Relaxed structures: Ca2AgIn

In Ca2AgIn, every In atom was replaced by Zn, Ga or Cd. Each began in the structure of Ca2AgIn, and the atoms and the lattice relaxed within its symmetry.

Ca2AgIn (P4/mmm), relaxed in r2SCAN (our DFT code):
{"group": "P4/mmm", "cell": {"a": 5.361, "c": 3.726}, "sites": [["Ag", "1b", 0, 0, 0.5], ["Ca", "2f", 0, 0.5, 0], ["In", "1d", 0.5, 0.5, 0.5]]}

Ca2AgIn (P4/mmm), relaxed in PBEsol (our DFT code):
{"group": "P4/mmm", "cell": {"a": 5.281, "c": 3.698}, "sites": [["Ag", "1b", 0, 0, 0.5], ["Ca", "2f", 0, 0.5, 0], ["In", "1d", 0.5, 0.5, 0.5]]}

Ca2AgIn (P4/mmm), relaxed in LDA (GPAW):
{"group": "P4/mmm", "cell": {"a": 5.186, "c": 3.638}, "sites": [["Ag", "1b", 0, 0, 0.5], ["Ca", "2f", 0, 0.5, 0], ["In", "1d", 0.5, 0.5, 0.5]]}

Ca2AgIn (P4/mmm), relaxed in MS0 (VASP):
{"group": "P4/mmm", "cell": {"a": 5.369, "c": 3.765}, "sites": [["Ag", "1b", 0, 0, 0.5], ["Ca", "2f", 0, 0.5, 0], ["In", "1d", 0.5, 0.5, 0.5]]}

Ca2AgIn (P4/mmm), relaxed in r2SCAN+SOC (our DFT code):
{"group": "P4/mmm", "cell": {"a": 5.36, "c": 3.723}, "sites": [["Ag", "1b", 0, 0, 0.5], ["Ca", "2f", 0, 0.5, 0], ["In", "1d", 0.5, 0.5, 0.5]]}

Ca2AgIn (P4/mmm), relaxed in HSEsol (our DFT code):
{"group": "P4/mmm", "cell": {"a": 5.462, "c": 3.54}, "sites": [["Ag", "1b", 0, 0, 0.5], ["Ca", "2f", 0, 0.5, 0], ["In", "1d", 0.5, 0.5, 0.5]]}

Ca2AgIn (P4/mmm), relaxed in HSE06 (our DFT code):
{"group": "P4/mmm", "cell": {"a": 5.543, "c": 3.589}, "sites": [["Ag", "1b", 0, 0, 0.5], ["Ca", "2f", 0, 0.5, 0], ["In", "1d", 0.5, 0.5, 0.5]]}

Ca2AgIn (P4/mmm), relaxed in optB88-vdW (CP2K):
{"group": "P4/mmm", "cell": {"a": 5.365, "c": 3.72}, "sites": [["Ag", "1b", 0, 0, 0.5], ["Ca", "2f", 0, 0.5, 0], ["In", "1d", 0.5, 0.5, 0.5]]}

Ca2AgZn (P4/mmm), relaxed in PBEsol (our DFT code):
{"group": "P4/mmm", "cell": {"a": 5.102, "c": 3.666}, "sites": [["Ag", "1b", 0, 0, 0.5], ["Ca", "2f", 0, 0.5, 0], ["Zn", "1d", 0.5, 0.5, 0.5]]}

Ca2AgZn (P4/mmm), relaxed in LDA (GPAW):
{"group": "P4/mmm", "cell": {"a": 5.008, "c": 3.605}, "sites": [["Ag", "1b", 0, 0, 0.5], ["Ca", "2f", 0, 0.5, 0], ["Zn", "1d", 0.5, 0.5, 0.5]]}

Ca2AgZn (P4/mmm), relaxed in MS0 (VASP):
{"group": "P4/mmm", "cell": {"a": 5.268, "c": 3.637}, "sites": [["Ag", "1b", 0, 0, 0.5], ["Ca", "2f", 0, 0.5, 0], ["Zn", "1d", 0.5, 0.5, 0.5]]}

Ca2AgZn (P4/mmm), relaxed in r2SCAN+SOC (our DFT code):
{"group": "P4/mmm", "cell": {"a": 5.203, "c": 3.647}, "sites": [["Ag", "1b", 0, 0, 0.5], ["Ca", "2f", 0, 0.5, 0], ["Zn", "1d", 0.5, 0.5, 0.5]]}

Ca2AgZn (P4/mmm), relaxed in HSEsol (our DFT code):
{"group": "P4/mmm", "cell": {"a": 5.226, "c": 3.626}, "sites": [["Ag", "1b", 0, 0, 0.5], ["Ca", "2f", 0, 0.5, 0], ["Zn", "1d", 0.5, 0.5, 0.5]]}

Ca2AgZn (P4/mmm), relaxed in HSE06 (our DFT code):
{"group": "P4/mmm", "cell": {"a": 5.307, "c": 3.685}, "sites": [["Ag", "1b", 0, 0, 0.5], ["Ca", "2f", 0, 0.5, 0], ["Zn", "1d", 0.5, 0.5, 0.5]]}

Ca2AgZn (P4/mmm), relaxed in optB88-vdW (CP2K):
{"group": "P4/mmm", "cell": {"a": 5.179, "c": 3.698}, "sites": [["Ag", "1b", 0, 0, 0.5], ["Ca", "2f", 0, 0.5, 0], ["Zn", "1d", 0.5, 0.5, 0.5]]}

Ca2AgGa (P4/mmm), relaxed in PBEsol (our DFT code):
{"group": "P4/mmm", "cell": {"a": 5.158, "c": 3.579}, "sites": [["Ag", "1b", 0, 0, 0.5], ["Ca", "2f", 0, 0.5, 0], ["Ga", "1d", 0.5, 0.5, 0.5]]}

Ca2AgGa (P4/mmm), relaxed in LDA (GPAW):
{"group": "P4/mmm", "cell": {"a": 5.076, "c": 3.525}, "sites": [["Ag", "1b", 0, 0, 0.5], ["Ca", "2f", 0, 0.5, 0], ["Ga", "1d", 0.5, 0.5, 0.5]]}

Ca2AgGa (P4/mmm), relaxed in MS0 (VASP):
{"group": "P4/mmm", "cell": {"a": 5.235, "c": 3.656}, "sites": [["Ag", "1b", 0, 0, 0.5], ["Ca", "2f", 0, 0.5, 0], ["Ga", "1d", 0.5, 0.5, 0.5]]}

Ca2AgGa (P4/mmm), relaxed in r2SCAN+SOC (our DFT code):
{"group": "P4/mmm", "cell": {"a": 5.217, "c": 3.614}, "sites": [["Ag", "1b", 0, 0, 0.5], ["Ca", "2f", 0, 0.5, 0], ["Ga", "1d", 0.5, 0.5, 0.5]]}

Ca2AgGa (P4/mmm), relaxed in HSEsol (our DFT code):
{"group": "P4/mmm", "cell": {"a": 5.312, "c": 3.455}, "sites": [["Ag", "1b", 0, 0, 0.5], ["Ca", "2f", 0, 0.5, 0], ["Ga", "1d", 0.5, 0.5, 0.5]]}

Ca2AgGa (P4/mmm), relaxed in HSE06 (our DFT code):
{"group": "P4/mmm", "cell": {"a": 5.391, "c": 3.501}, "sites": [["Ag", "1b", 0, 0, 0.5], ["Ca", "2f", 0, 0.5, 0], ["Ga", "1d", 0.5, 0.5, 0.5]]}

Ca2AgGa (P4/mmm), relaxed in optB88-vdW (CP2K):
{"group": "P4/mmm", "cell": {"a": 5.231, "c": 3.612}, "sites": [["Ag", "1b", 0, 0, 0.5], ["Ca", "2f", 0, 0.5, 0], ["Ga", "1d", 0.5, 0.5, 0.5]]}

Ca2AgCd (P4/mmm), relaxed in PBEsol (our DFT code):
{"group": "P4/mmm", "cell": {"a": 5.209, "c": 3.752}, "sites": [["Ag", "1b", 0, 0, 0.5], ["Ca", "2f", 0, 0.5, 0], ["Cd", "1d", 0.5, 0.5, 0.5]]}

Ca2AgCd (P4/mmm), relaxed in LDA (GPAW):
{"group": "P4/mmm", "cell": {"a": 5.103, "c": 3.696}, "sites": [["Ag", "1b", 0, 0, 0.5], ["Ca", "2f", 0, 0.5, 0], ["Cd", "1d", 0.5, 0.5, 0.5]]}

Ca2AgCd (P4/mmm), relaxed in MS0 (VASP):
{"group": "P4/mmm", "cell": {"a": 5.336, "c": 3.765}, "sites": [["Ag", "1b", 0, 0, 0.5], ["Ca", "2f", 0, 0.5, 0], ["Cd", "1d", 0.5, 0.5, 0.5]]}

Ca2AgCd (P4/mmm), relaxed in r2SCAN+SOC (our DFT code):
{"group": "P4/mmm", "cell": {"a": 5.327, "c": 3.72}, "sites": [["Ag", "1b", 0, 0, 0.5], ["Ca", "2f", 0, 0.5, 0], ["Cd", "1d", 0.5, 0.5, 0.5]]}

Ca2AgCd (P4/mmm), relaxed in HSEsol (our DFT code):
{"group": "P4/mmm", "cell": {"a": 5.327, "c": 3.71}, "sites": [["Ag", "1b", 0, 0, 0.5], ["Ca", "2f", 0, 0.5, 0], ["Cd", "1d", 0.5, 0.5, 0.5]]}

Ca2AgCd (P4/mmm), relaxed in HSE06 (our DFT code):
{"group": "P4/mmm", "cell": {"a": 5.411, "c": 3.77}, "sites": [["Ag", "1b", 0, 0, 0.5], ["Ca", "2f", 0, 0.5, 0], ["Cd", "1d", 0.5, 0.5, 0.5]]}

Ca2AgCd (P4/mmm), relaxed in optB88-vdW (CP2K):
{"group": "P4/mmm", "cell": {"a": 5.29, "c": 3.779}, "sites": [["Ag", "1b", 0, 0, 0.5], ["Ca", "2f", 0, 0.5, 0], ["Cd", "1d", 0.5, 0.5, 0.5]]}

Ca2AgCd (P4/mmm), held on the lattice of Ca2AgIn, relaxed in r2SCAN (our DFT code):
{"group": "P4/mmm", "cell": {"a": 5.361, "c": 3.725}, "sites": [["Ag", "1b", 0, 0, 0.5], ["Ca", "2f", 0, 0.5, 0], ["Cd", "1d", 0.5, 0.5, 0.5]]}

Ca2AgCd (P4/mmm), held on the lattice of Ca2AgIn, relaxed in PBEsol (our DFT code):
{"group": "P4/mmm", "cell": {"a": 5.281, "c": 3.698}, "sites": [["Ag", "1b", 0, 0, 0.5], ["Ca", "2f", 0, 0.5, 0], ["Cd", "1d", 0.5, 0.5, 0.5]]}

Ca2AgCd (P4/mmm), held on the lattice of Ca2AgIn, relaxed in LDA (GPAW):
{"group": "P4/mmm", "cell": {"a": 5.186, "c": 3.638}, "sites": [["Ag", "1b", 0, 0, 0.5], ["Ca", "2f", 0, 0.5, 0], ["Cd", "1d", 0.5, 0.5, 0.5]]}

Ca2AgCd (P4/mmm), held on the lattice of Ca2AgIn, relaxed in MS0 (VASP):
{"group": "P4/mmm", "cell": {"a": 5.369, "c": 3.764}, "sites": [["Ag", "1b", 0, 0, 0.5], ["Ca", "2f", 0, 0.5, 0], ["Cd", "1d", 0.5, 0.5, 0.5]]}

Ca2AgCd (P4/mmm), held on the lattice of Ca2AgIn, relaxed in r2SCAN+SOC (our DFT code):
{"group": "P4/mmm", "cell": {"a": 5.36, "c": 3.723}, "sites": [["Ag", "1b", 0, 0, 0.5], ["Ca", "2f", 0, 0.5, 0], ["Cd", "1d", 0.5, 0.5, 0.5]]}

Ca2AgCd (P4/mmm), held on the lattice of Ca2AgIn, relaxed in HSEsol (our DFT code):
{"group": "P4/mmm", "cell": {"a": 5.462, "c": 3.539}, "sites": [["Ag", "1b", 0, 0, 0.5], ["Ca", "2f", 0, 0.5, 0], ["Cd", "1d", 0.5, 0.5, 0.5]]}

Ca2AgCd (P4/mmm), held on the lattice of Ca2AgIn, relaxed in HSE06 (our DFT code):
{"group": "P4/mmm", "cell": {"a": 5.542, "c": 3.591}, "sites": [["Ag", "1b", 0, 0, 0.5], ["Ca", "2f", 0, 0.5, 0], ["Cd", "1d", 0.5, 0.5, 0.5]]}

Ca2AgCd (P4/mmm), held on the lattice of Ca2AgIn, relaxed in optB88-vdW (CP2K):
{"group": "P4/mmm", "cell": {"a": 5.365, "c": 3.72}, "sites": [["Ag", "1b", 0, 0, 0.5], ["Ca", "2f", 0, 0.5, 0], ["Cd", "1d", 0.5, 0.5, 0.5]]}
